SmTi2AlN (P4/mmm)

SmTi2AlN was built from Sm3AlN (Pm-3m) by replacing 66.7% of the Sm by Gd in an ordered pattern, then replacing Gd by Ti.

Structure relaxed by PBEsol in the program VASP. Also run on that structure: all-electron LDA (VWN) (FLEUR). Relaxed separately: the machine-learned potential PET-OMat-S.

Computing times, on virtual CPUs of a shared Intel Xeon server
Method | k-points | One run
PBEsol (VASP) | 7×7×7 | not given
LDA (VWN) (FLEUR) | 7×7×7 | 4.3 min on 4 CPUs
PET-OMat-S | n/a | under 1 s on 1 CPU
One run is the wall time to compute the 5-atom cell from scratch, at fixed geometry with those k-points, plus any analysis of its bands, orbitals and charges, which differs between methods.

A machine-learned potential finds that this structure, once disturbed, distorts and gains at least 56 meV per atom. PBEsol: Without U the 4f levels lie too near the Fermi level. LDA (VWN): The open 4f shell is treated as ordinary bands, which puts it at or too near the Fermi level, so gaps aren't realistic. The density of states is a broadened average over interpolated bands, and can be 20% or more from the value at the Fermi level itself. The spins were started parallel, and another order may lie lower.

The crystal is tetragonal (P4/mmm). Its primitive cell in extended XYZ format, in Å:
5
Lattice="4.179 0 0 0 4.6984 0 0 0 4.179" pbc="T T T"
N 2.09 2.349 2.09
Al 0 0 0
Ti 2.09 2.349 0
Ti 0 2.349 2.09
Sm 2.09 0 2.09

Property | PBEsol | PET-OMat-S | LDA (VWN)
Formation energy (eV/atom) | −0.761 | −0.759 | n/a
Spin moment per atom (μB) | 1.23 | n/a | 1.20
Volume per atom (Å³) | 16.41 | 17.21 | n/a
Bulk modulus (GPa) | n/a | 117 | n/a
Density of states at E_F (states/eV per atom) | 1.88 | n/a | 2.05

It has no band gap in PBEsol, and the states at the Fermi level are mainly Sm f and Ti d. The hybrid HSE06 in the program VASP has no result, as it failed a test of convergence.

At 0 K, PET-OMat-S finds it unstable, with imaginary vibration at the zone centre (down to 54i cm⁻¹).